Relaxed structures: Hf2ZrSe6

In a sheet of Hf2ZrSe6, every Hf atom was replaced by Ti, Mo or Sn. Each began in the structure of Hf2ZrSe6, and the atoms and the in-plane lattice relaxed within its symmetry.

A sheet of Ti2ZrSe6, relaxed in PBEsol (VASP):
9
Lattice="9.3998 -0.002 0 -0.6746 3.4987 0 0 0 16.0915" pbc="T T F"
Se 1.566 2.116 6.441
Se 5.123 0.988 6.474
Se 7.722 3.303 6.523
Zr 3.019 0.582 8.046
Ti 5.745 2.922 8.024
Ti 9.019 1.739 8.068
Se 0.916 0.177 9.617
Se 7.042 1.358 9.569
Se 3.798 2.547 9.651

A sheet of Mo2ZrSe6, unstable to distortion according to a learned potential, relaxed in PBEsol (VASP):
9
Lattice="9.1009 0.0308 0 -0.6409 3.3241 0 0 0 16.1271" pbc="T T F"
Se 7.506 3.171 6.267
Se 1.492 2.012 6.401
Se 5.059 0.975 6.511
Mo 8.455 1.63 8.02
Zr 2.925 0.564 8.064
Mo 5.856 2.853 8.107
Se 0.792 0.153 9.616
Se 3.717 2.441 9.726
Se 6.804 1.312 9.86

A sheet of Sn2ZrSe6, relaxed in PBEsol (VASP):
9
Lattice="10.0672 0.0086 0 -0.7184 3.7263 0 0 0 16.1586" pbc="T T F"
Se 5.394 1.04 6.476
Se 1.843 2.288 6.499
Se 8.31 3.535 6.51
Zr 3.234 0.624 8.079
Sn -0.351 1.865 8.103
Sn 6.101 3.109 8.056
Se 7.507 1.447 9.648
Se 1.074 0.207 9.682
Se 3.907 2.686 9.66

A sheet of Mo2ZrSe6, held on the lattice of Hf2ZrSe6, relaxed in PBEsol (VASP):
9
Lattice="9.8149 -0.0157 0 -0.7094 3.6793 0 0 0 16.1897" pbc="T T F"
Se 8.1 3.47 6.37
Se 1.549 2.207 6.641
Se 5.525 1.065 6.73
Mo 9.014 1.738 8.025
Zr 3.152 0.608 8.095
Mo 6.395 3.141 8.164
Se 0.778 0.15 9.459
Se 4.045 2.688 9.549
Se 7.309 1.409 9.819
